Relaxed structures: Pt2SSe2Te

Films of Pt2SSe2Te with (010) faces were cut to different thicknesses. Each has the bulk's composition, and bare surfaces. Indices refer to the conventional cell of the ordered crystal (Cm). The in-plane lattice was held at the bulk's, and all atoms relaxed.

Pt2SSe2Te (Cm), relaxed in PBE (GPAW):
{"group": "Cm", "cell": {"a": 12.37, "b": 3.82, "c": 6.603, "beta": 121.54}, "sites": [["Pt", "2a", 0.0033, 0, 0.0107], ["Pt", "2a", 0.0047, 0.5, 0.4971], ["S", "2a", 0.1189, 0, 0.45], ["Se", "2a", 0.1226, 0.5, 0.9532], ["Se", "2a", 0.381, 0, 0.05], ["Te", "2a", 0.3696, 0.5, 0.5389]]}

The (010) surface of Pt2SSe2Te (Cm), 3.8 Å film, relaxed in PBE (GPAW):
12
Lattice="10.5418 -0.0111 0 -0.0779 6.6029 0 0 0 14.9025" pbc="T T F"
Te 6.833 1.695 6.156
Se 1.564 1.7 6.34
Se 8.852 4.901 7.163
Pt 0.028 0.034 7.389
S 3.629 4.908 7.356
Pt 5.215 6.543 7.381
S 8.939 1.601 7.547
Pt -0.017 3.247 7.522
Pt 5.26 3.33 7.513
Se 3.62 1.605 7.74
Se 6.796 4.996 8.563
Te 1.523 5.002 8.746

The (010) surface of Pt2SSe2Te (Cm), 5.7 Å film, relaxed in PBE (GPAW):
18
Lattice="10.5418 -0.0111 0 -0.0779 6.6029 0 0 0 16.805" pbc="T T F"
Se 1.43 1.246 6.591
Se 9.337 5.318 6.626
Pt 10.502 3.206 6.742
S 3.669 5.285 6.661
Pt 5.052 3.419 6.836
Te 6.594 1.376 6.911
Pt 0.18 0.004 8.403
Se 3.495 1.987 8.403
S 9.432 2.022 8.403
Te 1.707 4.511 8.403
Se 6.572 4.611 8.403
Pt 4.893 6.486 8.403
Te 6.594 1.376 9.894
Pt 5.052 3.419 9.969
Pt 10.502 3.206 10.063
S 3.669 5.285 10.144
Se 1.43 1.246 10.214
Se 9.337 5.318 10.179

The (010) surface of Pt2SSe2Te (Cm), 7.6 Å film, relaxed in PBE (GPAW):
24
Lattice="10.5418 -0.0111 0 -0.0779 6.6029 0 0 0 18.7075" pbc="T T F"
Se 0.787 1.16 6.263
Te 6.329 1.035 6.356
S 4.492 5.591 6.436
Se 9.203 5.443 6.477
Pt 10.185 3.247 6.684
Pt 5.31 3.411 6.754
Te 1.379 4.474 8.205
Pt 10.499 0.025 8.358
Se 3.982 2.094 8.475
S 9.202 2.073 8.494
Se 6.684 4.451 8.621
Pt 5.275 6.536 8.567
Se 1.452 1.155 10.087
Pt 0.043 3.24 10.141
S 3.892 5.38 10.214
Se 9.214 5.39 10.233
Pt 5.189 3.332 10.35
Te 6.689 1.167 10.503
Pt 0.078 0.115 11.953
Pt 4.875 6.554 12.023
Se 3.971 2.147 12.23
S 9.801 2.284 12.272
Te 1.019 4.342 12.352
Se 6.019 4.455 12.445
